Relaxed structures: OsSi

Films of OsSi with (001) faces were cut to different thicknesses. Each has the bulk's composition, and bare surfaces. The in-plane lattice was held at the bulk's, and all atoms relaxed.

The (001) surface of OsSi (P213), 4.8 Å film, relaxed in r2SCAN (VASP):
8
Lattice="4.7647 0 0 0 4.7647 0 0 0 16.9729" pbc="T T F"
Si 0.932 0.782 6.805
Os 1.682 3.168 7.033
Si 3.35 1.573 7.681
Os 4.019 4.007 7.831
Os 0.745 1.624 9.142
Si 1.415 3.955 9.291
Os 3.083 0.786 9.94
Si 3.832 3.164 10.168

The (001) surface of OsSi (P213), 7.2 Å film, relaxed in r2SCAN (VASP):
12
Lattice="4.7647 0 0 0 4.7647 0 0 0 19.3694" pbc="T T F"
Si 1.166 0.584 6.909
Os 1.577 2.967 7.021
Si 3.693 1.895 7.248
Os 3.884 4.285 7.912
Si 1.327 3.981 9.11
Os 0.462 1.65 9.207
Os 2.845 0.733 10.163
Si 3.709 3.166 10.259
Os 1.501 2.862 11.457
Si 1.311 0.487 12.122
Os 3.959 4.18 12.348
Si 3.548 1.799 12.46

The (001) surface of OsSi (P213), 9.6 Å film, relaxed in r2SCAN (VASP):
16
Lattice="4.7647 0 0 0 4.7647 0 0 0 21.7659" pbc="T T F"
Si 0.953 0.742 6.747
Os 1.712 3.141 7.013
Si 3.278 1.595 7.893
Os 4.066 4.11 7.935
Si 1.483 4.013 9.119
Os 0.611 1.661 9.188
Os 3.024 0.654 10.286
Si 3.91 3.143 10.34
Si 0.855 0.761 11.426
Os 1.74 3.036 11.48
Si 3.282 1.631 12.647
Os 4.154 4.044 12.578
Os 0.699 1.728 13.831
Si 1.487 3.977 13.873
Os 3.053 0.758 14.753
Si 3.812 3.125 15.019
